Relaxed structures: ZrTi2Pt2NiGe3

The Zr and Ti atoms of ZrTi2Pt2NiGe3 were arranged in different patterns on the sites that they share. All patterns used one cell of 18 atoms with 6 of these sites, and the atoms and the lattice relaxed.

ZrTi2Pt2NiGe3 (Imm2), relaxed in HSE06:
{"group": "Imm2", "cell": {"a": 4.158, "b": 12.561, "c": 5.917}, "sites": [["Ge", "2b", 0, 0.5, 0.4997], ["Ge", "4d", 0, 0.1641, 0.4948], ["Ni", "2a", 0, 0, 0.2342], ["Pt", "4d", 0, 0.3302, 0.2538], ["Ti", "4d", 0, 0.162, 0.0073], ["Zr", "2b", 0, 0.5, 0.981]]}

ZrTi2Pt2NiGe3 (Imm2), relaxed in PBEsol:
{"group": "Imm2", "cell": {"a": 4.147, "b": 12.528, "c": 5.907}, "sites": [["Ge", "2b", 0, 0.5, 0.5013], ["Ge", "4d", 0, 0.1636, 0.4937], ["Ni", "2a", 0, 0, 0.2346], ["Pt", "4d", 0, 0.3304, 0.2537], ["Ti", "4d", 0, 0.1621, 0.0071], ["Zr", "2b", 0, 0.5, 0.9819]]}

ZrTi2Pt2NiGe3 (Imm2), relaxed in r2SCAN:
{"group": "Imm2", "cell": {"a": 4.168, "b": 12.594, "c": 5.937}, "sites": [["Ge", "2b", 0, 0.5, 0.5009], ["Ge", "4d", 0, 0.1639, 0.494], ["Ni", "2a", 0, 0, 0.234], ["Pt", "4d", 0, 0.3303, 0.2539], ["Ti", "4d", 0, 0.1621, 0.0072], ["Zr", "2b", 0, 0.5, 0.9816]]}

ZrTi2Pt2NiGe3 (P1), P1 order with 56% unlike pairs, relaxed in PBEsol:
18
Lattice="2.0804 6.2465 2.9404 -2.079 6.2403 -2.9761 -4.1576 0.0053 5.9152" pbc="T T T"
Ni -2.123 6.291 -1.541
Ge -2.102 4.283 -0.072
Ge -2.09 8.292 -0.066
Ti -0.001 2.069 0.028
Ti 0 10.505 0.006
Pt 0.057 4.168 1.455
Pt 0.001 8.415 1.479
Zr -2.075 4.274 2.977
Ge -4.194 6.29 2.971
Ge 0.029 6.319 2.997
Ti -2.079 8.319 2.967
Pt -2.08 2.068 4.444
Ni -2.024 6.355 4.4
Pt -2.124 10.468 4.361
Ge -2.059 4.255 5.845
Zr -4.148 6.299 5.796
Ti -0.006 6.295 5.792
Ge -2.071 8.342 5.846

ZrTi2Pt2NiGe3 (P1), P1 order with 56% unlike pairs, relaxed in r2SCAN:
18
Lattice="2.0918 6.2799 2.955 -2.0902 6.2735 -2.9907 -4.1795 0.0053 5.9438" pbc="T T T"
Ni -2.136 6.324 -1.55
Ge -2.115 4.304 -0.074
Ge -2.101 8.337 -0.066
Ti -0.001 2.08 0.028
Ti -0.002 10.56 0.004
Pt 0.059 4.187 1.462
Pt 0.001 8.461 1.487
Zr -2.084 4.298 2.992
Ge -4.217 6.324 2.981
Ge 0.03 6.354 3.012
Ti -2.089 8.364 2.981
Ni -2.031 6.391 4.422
Pt -2.137 10.523 4.381
Pt -2.091 2.078 4.466
Zr -4.169 6.332 5.825
Ti -0.007 6.329 5.821
Ge -2.069 4.275 5.877
Ge -2.081 8.387 5.875

ZrTi2Pt2NiGe3 (P1), P1 order with 50% unlike pairs, relaxed in HSE06:
18
Lattice="2.0834 6.261 2.9424 -2.0841 6.2564 -2.9799 -4.1757 0.0052 5.928" pbc="T T T"
Ni -2.041 6.307 -1.545
Ge -2.066 4.259 -0.081
Ge -2.054 8.344 -0.076
Ti 0.006 2.081 0.029
Ti 0.001 10.528 -0.003
Pt 0.043 4.236 1.421
Pt -0.004 8.387 1.444
Ge 0.033 6.333 2.946
Zr -2.087 4.287 2.985
Ge -4.204 6.305 3.011
Ti -2.091 8.331 2.977
Ni -2.144 6.368 4.413
Pt -2.141 10.433 4.398
Pt -2.085 2.123 4.499
Ti -4.173 6.317 5.802
Zr -0.004 6.31 5.798
Ge -2.108 4.29 5.873
Ge -2.12 8.341 5.878

ZrTi2Pt2NiGe3 (P1), P1 order with 50% unlike pairs, relaxed in PBEsol:
18
Lattice="2.0775 6.2446 2.9387 -2.0779 6.239 -2.9745 -4.1643 0.0058 5.9195" pbc="T T T"
Ni -2.038 6.29 -1.542
Ge -2.06 4.254 -0.086
Ge -2.047 8.316 -0.08
Ti 0.003 2.075 0.03
Ti -0.001 10.5 0.001
Pt 0.041 4.225 1.422
Pt -0.005 8.364 1.445
Zr -2.08 4.273 2.979
Ge -4.191 6.289 3.016
Ge 0.032 6.316 2.952
Ti -2.082 8.309 2.972
Ni -2.135 6.349 4.404
Pt -2.133 10.409 4.394
Pt -2.079 2.117 4.491
Ti -4.164 6.3 5.797
Zr -0.003 6.294 5.791
Ge -2.103 4.284 5.86
Ge -2.116 8.314 5.865

ZrTi2Pt2NiGe3 (P1), P1 order with 50% unlike pairs, relaxed in r2SCAN:
18
Lattice="2.0884 6.2776 2.9532 -2.089 6.272 -2.9889 -4.1866 0.0061 5.9486" pbc="T T T"
Ni -2.047 6.323 -1.55
Ge -2.07 4.274 -0.087
Ge -2.056 8.361 -0.079
Ti 0.005 2.087 0.029
Ti 0 10.555 -0.001
Pt 0.043 4.247 1.427
Pt -0.004 8.408 1.451
Zr -2.092 4.296 2.994
Ge -4.214 6.324 3.031
Ge 0.033 6.35 2.963
Ti -2.095 8.354 2.988
Ni -2.15 6.385 4.428
Pt -2.147 10.462 4.416
Pt -2.091 2.128 4.516
Ti -4.185 6.334 5.825
Zr -0.004 6.327 5.821
Ge -2.115 4.305 5.891
Ge -2.129 8.359 5.894
